Relaxed structures: Ba3SrBi2

Films of Ba3SrBi2 with (100) faces were cut to different thicknesses. Each has the bulk's composition, and bare surfaces. Indices refer to the conventional cell of the ordered crystal (Immm). On the tetragonal axes of the simpler crystal in which Sr and Ba aren't told apart, (100) is of the type {100}. The in-plane lattice was held at the bulk's, and all atoms relaxed.

The (100) surface of Ba3SrBi2 (Immm), 5.3 Å film, relaxed in PBE (Quantum ESPRESSO):
12
Lattice="5.3425 0 0 0 18.9572 0 0 0 15.6577" pbc="T T F"
Sr 0 0 5.633
Ba 2.671 3.732 6.311
Ba 2.671 15.226 6.311
Ba 0 9.479 6.836
Bi 2.671 7.07 7.564
Bi 2.671 11.887 7.564
Bi 0 2.408 8.094
Bi 0 16.549 8.094
Ba 2.671 0 8.821
Ba 0 5.747 9.347
Ba 0 13.21 9.347
Sr 2.671 9.479 10.025

The (100) surface of Ba3SrBi2 (Immm), 8.0 Å film, relaxed in PBE (Quantum ESPRESSO):
18
Lattice="5.3425 0 0 0 18.9572 0 0 0 18.3154" pbc="T T F"
Ba 0 9.479 5.753
Sr 0 0 6.092
Bi 2.671 7.106 6.704
Bi 2.671 11.851 6.704
Ba 2.671 3.654 6.76
Ba 2.671 15.303 6.76
Ba 2.671 0 9.158
Bi 0 2.566 9.158
Ba 0 6.316 9.158
Sr 2.671 9.479 9.158
Ba 0 12.641 9.158
Bi 0 16.391 9.158
Ba 2.671 3.654 11.556
Bi 2.671 7.106 11.611
Bi 2.671 11.851 11.611
Ba 2.671 15.303 11.556
Sr 0 0 12.224
Ba 0 9.479 12.563

The (100) surface of Ba3SrBi2 (Immm), 10.6 Å film, relaxed in PBE (Quantum ESPRESSO):
24
Lattice="5.3425 0 0 0 18.9572 0 0 0 20.973" pbc="T T F"
Sr 0 0 5.57
Ba 0 9.479 6.367
Ba 2.671 3.697 6.587
Ba 2.671 15.26 6.587
Bi 2.671 7.07 7.165
Bi 2.671 11.887 7.165
Ba 2.671 0 8.588
Bi 0 2.529 8.697
Bi 0 16.429 8.697
Ba 0 6.186 9.418
Ba 0 12.771 9.418
Sr 2.671 9.479 9.512
Sr 0 0 11.461
Ba 2.671 3.293 11.555
Ba 2.671 15.665 11.555
Bi 2.671 6.95 12.277
Bi 2.671 12.007 12.277
Ba 0 9.479 12.385
Bi 0 2.409 13.808
Bi 0 16.548 13.808
Ba 0 5.781 14.386
Ba 0 13.176 14.386
Ba 2.671 0 14.606
Sr 2.671 9.479 15.403
